Relaxed structures: Nb13Rh3

In Nb13Rh3, one Rh atom in 6 (next to 12 Nb and 2 Rh) was replaced by Ag or Au. All runs used one cell of 32 atoms, in which the atoms and the lattice relaxed.

Nb13Rh3 (Amm2), relaxed in HSE12s:
{"group": "Amm2", "cell": {"a": 6.516, "b": 9.145, "c": 9.088}, "sites": [["Nb", "2a", 0, 0, 0.5059], ["Nb", "2a", 0, 0, 0.9986], ["Nb", "2b", 0.5, 0, 0.5027], ["Nb", "4c", 0.2521, 0, 0.2535], ["Nb", "4d", 0, 0.2483, 0.2523], ["Nb", "4e", 0.5, 0.2364, 0.7567], ["Nb", "8f", 0.2515, 0.2463, 0.0018], ["Rh", "2b", 0.5, 0, 0.0221], ["Rh", "4c", 0.2402, 0, 0.7458]]}

Ag substituting for Rh (next to 12 Nb and 2 Rh) in Nb13Rh3 (Amm2), 1 in 6, relaxed in r2SCAN:
{"group": "Imm2", "cell": {"a": 9.228, "b": 13.132, "c": 9.123}, "sites": [["Ag", "2a", 0, 0, 0.9972], ["Nb", "2a", 0, 0, 0.5009], ["Nb", "2b", 0, 0.5, 0.5032], ["Nb", "4c", 0.2372, 0.5, 0.7596], ["Nb", "4c", 0.2403, 0, 0.7559], ["Nb", "4d", 0, 0.124, 0.2532], ["Nb", "4d", 0, 0.2493, 0.5082], ["Nb", "4d", 0, 0.2505, 0.9999], ["Nb", "4d", 0, 0.3751, 0.2549], ["Nb", "8e", 0.2476, 0.3754, 0.0032], ["Nb", "8e", 0.2483, 0.2499, 0.2538], ["Nb", "8e", 0.2488, 0.3736, 0.5021], ["Rh", "2b", 0, 0.5, 0.0202], ["Rh", "4d", 0, 0.1285, 0.7445], ["Rh", "4d", 0, 0.3725, 0.7482]]}

Ag substituting for Rh (next to 12 Nb and 2 Rh) in Nb13Rh3 (Amm2), 1 in 6, relaxed in PBEsol:
{"group": "Imm2", "cell": {"a": 9.15, "b": 13.025, "c": 9.044}, "sites": [["Ag", "2a", 0, 0, 0.0026], ["Nb", "2a", 0, 0, 0.499], ["Nb", "2b", 0, 0.5, 0.497], ["Nb", "4c", 0.2385, 0.5, 0.2407], ["Nb", "4c", 0.2416, 0, 0.2442], ["Nb", "4d", 0, 0.1241, 0.7466], ["Nb", "4d", 0, 0.2493, 0.4925], ["Nb", "4d", 0, 0.2504, 0.9994], ["Nb", "4d", 0, 0.3748, 0.745], ["Nb", "8e", 0.2479, 0.3753, 0.9968], ["Nb", "8e", 0.2486, 0.2499, 0.746], ["Nb", "8e", 0.2487, 0.3735, 0.4977], ["Rh", "2b", 0, 0.5, 0.9813], ["Rh", "4d", 0, 0.1281, 0.2556], ["Rh", "4d", 0, 0.3732, 0.2516]]}

Ag substituting for Rh (next to 12 Nb and 2 Rh) in Nb13Rh3 (Amm2), 1 in 6, relaxed in HSE06:
{"group": "Imm2", "cell": {"a": 9.204, "b": 13.067, "c": 9.085}, "sites": [["Ag", "2a", 0, 0, 0.0029], ["Nb", "2a", 0, 0, 0.4996], ["Nb", "2b", 0, 0.5, 0.4966], ["Nb", "4c", 0.2354, 0.5, 0.2398], ["Nb", "4c", 0.2389, 0, 0.2443], ["Nb", "4d", 0, 0.124, 0.7468], ["Nb", "4d", 0, 0.2492, 0.492], ["Nb", "4d", 0, 0.2507, 0.0004], ["Nb", "4d", 0, 0.3754, 0.7452], ["Nb", "8e", 0.2475, 0.3754, 0.9966], ["Nb", "8e", 0.2477, 0.2499, 0.7464], ["Nb", "8e", 0.2486, 0.3735, 0.4981], ["Rh", "2b", 0, 0.5, 0.9777], ["Rh", "4d", 0, 0.1292, 0.2555], ["Rh", "4d", 0, 0.3712, 0.2519]]}

Au substituting for Rh (next to 12 Nb and 2 Rh) in Nb13Rh3 (Amm2), 1 in 6, relaxed in r2SCAN:
{"group": "Imm2", "cell": {"a": 9.226, "b": 13.14, "c": 9.117}, "sites": [["Au", "2a", 0, 0, 0.9952], ["Nb", "2a", 0, 0, 0.4993], ["Nb", "2b", 0, 0.5, 0.4973], ["Nb", "4c", 0.2383, 0.5, 0.2418], ["Nb", "4c", 0.2395, 0, 0.2437], ["Nb", "4d", 0, 0.1253, 0.745], ["Nb", "4d", 0, 0.2495, 0.4919], ["Nb", "4d", 0, 0.2502, 0.0002], ["Nb", "4d", 0, 0.3754, 0.7456], ["Nb", "8e", 0.2471, 0.3756, 0.9972], ["Nb", "8e", 0.2483, 0.2498, 0.7463], ["Nb", "8e", 0.2491, 0.3736, 0.4983], ["Rh", "2b", 0, 0.5, 0.9806], ["Rh", "4d", 0, 0.1286, 0.2563], ["Rh", "4d", 0, 0.3727, 0.2524]]}

Au substituting for Rh (next to 12 Nb and 2 Rh) in Nb13Rh3 (Amm2), 1 in 6, relaxed in PBEsol:
{"group": "Imm2", "cell": {"a": 9.144, "b": 13.035, "c": 9.044}, "sites": [["Au", "2a", 0, 0, 0.0041], ["Nb", "2a", 0, 0, 0.5007], ["Nb", "2b", 0, 0.5, 0.5025], ["Nb", "4c", 0.2397, 0.5, 0.7582], ["Nb", "4c", 0.2411, 0, 0.7561], ["Nb", "4d", 0, 0.1252, 0.2549], ["Nb", "4d", 0, 0.2496, 0.5077], ["Nb", "4d", 0, 0.2503, 0.0004], ["Nb", "4d", 0, 0.3751, 0.2546], ["Nb", "8e", 0.2476, 0.3755, 0.0029], ["Nb", "8e", 0.2486, 0.2498, 0.254], ["Nb", "8e", 0.249, 0.3736, 0.5018], ["Rh", "2b", 0, 0.5, 0.0181], ["Rh", "4d", 0, 0.1279, 0.7437], ["Rh", "4d", 0, 0.3737, 0.7477]]}

Au substituting for Rh (next to 12 Nb and 2 Rh) in Nb13Rh3 (Amm2), 1 in 6, relaxed in HSE06:
{"group": "Imm2", "cell": {"a": 9.209, "b": 13.069, "c": 9.078}, "sites": [["Au", "2b", 0, 0.5, 0.9951], ["Nb", "2a", 0, 0, 0.4969], ["Nb", "2b", 0, 0.5, 0.4998], ["Nb", "4c", 0.2366, 0, 0.2413], ["Nb", "4c", 0.2379, 0.5, 0.2438], ["Nb", "4d", 0, 0.1241, 0.7459], ["Nb", "4d", 0, 0.2498, 0.0002], ["Nb", "4d", 0, 0.2505, 0.4923], ["Nb", "4d", 0, 0.3746, 0.7449], ["Nb", "8e", 0.247, 0.1244, 0.9971], ["Nb", "8e", 0.2476, 0.2502, 0.7465], ["Nb", "8e", 0.2489, 0.1264, 0.4987], ["Rh", "2a", 0, 0, 0.9778], ["Rh", "4d", 0, 0.129, 0.2524], ["Rh", "4d", 0, 0.3705, 0.2563]]}

Au substituting for Rh (next to 12 Nb and 2 Rh) in Nb13Rh3 (Amm2), 1 in 6, relaxed in HSE12s:
{"group": "Imm2", "cell": {"a": 9.199, "b": 13.064, "c": 9.072}, "sites": [["Au", "2a", 0, 0, 0.9953], ["Nb", "2a", 0, 0, 0.4997], ["Nb", "2b", 0, 0.5, 0.4968], ["Nb", "4c", 0.2359, 0.5, 0.2413], ["Nb", "4c", 0.237, 0, 0.2436], ["Nb", "4d", 0, 0.1255, 0.745], ["Nb", "4d", 0, 0.2495, 0.4918], ["Nb", "4d", 0, 0.2502, 0.0007], ["Nb", "4d", 0, 0.3761, 0.7462], ["Nb", "8e", 0.2468, 0.3757, 0.997], ["Nb", "8e", 0.2478, 0.2498, 0.7466], ["Nb", "8e", 0.2489, 0.3736, 0.4987], ["Rh", "2b", 0, 0.5, 0.977], ["Rh", "4d", 0, 0.1299, 0.2564], ["Rh", "4d", 0, 0.3707, 0.2527]]}
